Relaxed structures: Ba2NF

Hydrostatic pressure was applied to Ba2NF. The atoms and the lattice relaxed at each pressure.

Ba2NF (R-3m), relaxed in BEEF-vdW (VASP):
{"group": "R-3m", "cell": {"a": 4.032, "c": 20.423}, "sites": [["Ba", "6c", 0, 0, 0.2593], ["F", "3b", 0, 0, 0.5], ["N", "3a", 0, 0, 0]]}

Ba2NF (R-3m), relaxed in r2SCAN+D4 (our DFT code):
{"group": "R-3m", "cell": {"a": 3.984, "c": 19.846}, "sites": [["Ba", "6c", 0, 0, 0.2576], ["F", "3b", 0, 0, 0.5], ["N", "3a", 0, 0, 0]]}

Ba2NF (R-3m), relaxed in rev-vdW-DF2 (CP2K):
{"group": "R-3m", "cell": {"a": 4.008, "c": 20.003}, "sites": [["Ba", "6c", 0, 0, 0.2575], ["F", "3b", 0, 0, 0.5], ["N", "3a", 0, 0, 0]]}

Ba2NF (R-3m), at 2 GPa, relaxed in r2SCAN (our DFT code):
{"group": "R-3m", "cell": {"a": 3.955, "c": 19.609}, "sites": [["Ba", "6c", 0, 0, 0.257], ["F", "3b", 0, 0, 0.5], ["N", "3a", 0, 0, 0]]}

Ba2NF (R-3m), at 2 GPa, relaxed in PBEsol (our DFT code):
{"group": "R-3m", "cell": {"a": 3.907, "c": 19.527}, "sites": [["Ba", "6c", 0, 0, 0.257], ["F", "3b", 0, 0, 0.5], ["N", "3a", 0, 0, 0]]}

Ba2NF (R-3m), at 2 GPa, relaxed in BEEF-vdW (VASP):
{"group": "R-3m", "cell": {"a": 3.984, "c": 20.057}, "sites": [["Ba", "6c", 0, 0, 0.2583], ["F", "3b", 0, 0, 0.5], ["N", "3a", 0, 0, 0]]}

Ba2NF (R-3m), at 2 GPa, relaxed in LDA (Quantum ESPRESSO):
{"group": "R-3m", "cell": {"a": 3.887, "c": 19.183}, "sites": [["Ba", "6c", 0, 0, 0.2557], ["F", "3b", 0, 0, 0.5], ["N", "3a", 0, 0, 0]]}

Ba2NF (R-3m), at 2 GPa, relaxed in rev-vdW-DF2 (CP2K):
{"group": "R-3m", "cell": {"a": 3.967, "c": 19.682}, "sites": [["Ba", "6c", 0, 0, 0.2566], ["F", "3b", 0, 0, 0.5], ["N", "3a", 0, 0, 0]]}

Ba2NF (R-3m), at 4 GPa, relaxed in r2SCAN (our DFT code):
{"group": "R-3m", "cell": {"a": 3.923, "c": 19.341}, "sites": [["Ba", "6c", 0, 0, 0.2563], ["F", "3b", 0, 0, 0.5], ["N", "3a", 0, 0, 0]]}

Ba2NF (R-3m), at 4 GPa, relaxed in PBEsol (our DFT code):
{"group": "R-3m", "cell": {"a": 3.874, "c": 19.27}, "sites": [["Ba", "6c", 0, 0, 0.2563], ["F", "3b", 0, 0, 0.5], ["N", "3a", 0, 0, 0]]}

Ba2NF (R-3m), at 4 GPa, relaxed in BEEF-vdW (VASP):
{"group": "R-3m", "cell": {"a": 3.944, "c": 19.756}, "sites": [["Ba", "6c", 0, 0, 0.2575], ["F", "3b", 0, 0, 0.5], ["N", "3a", 0, 0, 0]]}

Ba2NF (R-3m), at 4 GPa, relaxed in LDA (Quantum ESPRESSO):
{"group": "R-3m", "cell": {"a": 3.859, "c": 18.943}, "sites": [["Ba", "6c", 0, 0, 0.255], ["F", "3b", 0, 0, 0.5], ["N", "3a", 0, 0, 0]]}

Ba2NF (R-3m), at 4 GPa, relaxed in rev-vdW-DF2 (CP2K):
{"group": "R-3m", "cell": {"a": 3.934, "c": 19.401}, "sites": [["Ba", "6c", 0, 0, 0.2559], ["F", "3b", 0, 0, 0.5], ["N", "3a", 0, 0, 0]]}

Ba2NF (R-3m), at 6 GPa, relaxed in r2SCAN (our DFT code):
{"group": "R-3m", "cell": {"a": 3.895, "c": 19.103}, "sites": [["Ba", "6c", 0, 0, 0.2557], ["F", "3b", 0, 0, 0.5], ["N", "3a", 0, 0, 0]]}

Ba2NF (R-3m), at 6 GPa, relaxed in PBEsol (our DFT code):
{"group": "R-3m", "cell": {"a": 3.847, "c": 19.043}, "sites": [["Ba", "6c", 0, 0, 0.2557], ["F", "3b", 0, 0, 0.5], ["N", "3a", 0, 0, 0]]}

Ba2NF (R-3m), at 6 GPa, relaxed in BEEF-vdW (VASP):
{"group": "R-3m", "cell": {"a": 3.91, "c": 19.497}, "sites": [["Ba", "6c", 0, 0, 0.2569], ["F", "3b", 0, 0, 0.5], ["N", "3a", 0, 0, 0]]}

Ba2NF (R-3m), at 6 GPa, relaxed in LDA (Quantum ESPRESSO):
{"group": "R-3m", "cell": {"a": 3.836, "c": 18.724}, "sites": [["Ba", "6c", 0, 0, 0.2545], ["F", "3b", 0, 0, 0.5], ["N", "3a", 0, 0, 0]]}

Ba2NF (R-3m), at 6 GPa, relaxed in rev-vdW-DF2 (CP2K):
{"group": "R-3m", "cell": {"a": 3.905, "c": 19.157}, "sites": [["Ba", "6c", 0, 0, 0.2553], ["F", "3b", 0, 0, 0.5], ["N", "3a", 0, 0, 0]]}

Ba2NF (R-3m), at 8 GPa, relaxed in r2SCAN (our DFT code):
{"group": "R-3m", "cell": {"a": 3.87, "c": 18.888}, "sites": [["Ba", "6c", 0, 0, 0.2551], ["F", "3b", 0, 0, 0.5], ["N", "3a", 0, 0, 0]]}

Ba2NF (R-3m), at 8 GPa, relaxed in PBEsol (our DFT code):
{"group": "R-3m", "cell": {"a": 3.823, "c": 18.835}, "sites": [["Ba", "6c", 0, 0, 0.2552], ["F", "3b", 0, 0, 0.5], ["N", "3a", 0, 0, 0]]}

Ba2NF (R-3m), at 8 GPa, relaxed in BEEF-vdW (VASP):
{"group": "R-3m", "cell": {"a": 3.881, "c": 19.268}, "sites": [["Ba", "6c", 0, 0, 0.2563], ["F", "3b", 0, 0, 0.5], ["N", "3a", 0, 0, 0]]}

Ba2NF (R-3m), at 8 GPa, relaxed in LDA (Quantum ESPRESSO):
{"group": "R-3m", "cell": {"a": 3.815, "c": 18.52}, "sites": [["Ba", "6c", 0, 0, 0.2539], ["F", "3b", 0, 0, 0.5], ["N", "3a", 0, 0, 0]]}

Ba2NF (R-3m), at 8 GPa, relaxed in r2SCAN+D4 (our DFT code):
{"group": "R-3m", "cell": {"a": 3.864, "c": 18.832}, "sites": [["Ba", "6c", 0, 0, 0.255], ["F", "3b", 0, 0, 0.5], ["N", "3a", 0, 0, 0]]}

Ba2NF (R-3m), at 8 GPa, relaxed in rev-vdW-DF2 (CP2K):
{"group": "R-3m", "cell": {"a": 3.88, "c": 18.936}, "sites": [["Ba", "6c", 0, 0, 0.2547], ["F", "3b", 0, 0, 0.5], ["N", "3a", 0, 0, 0]]}
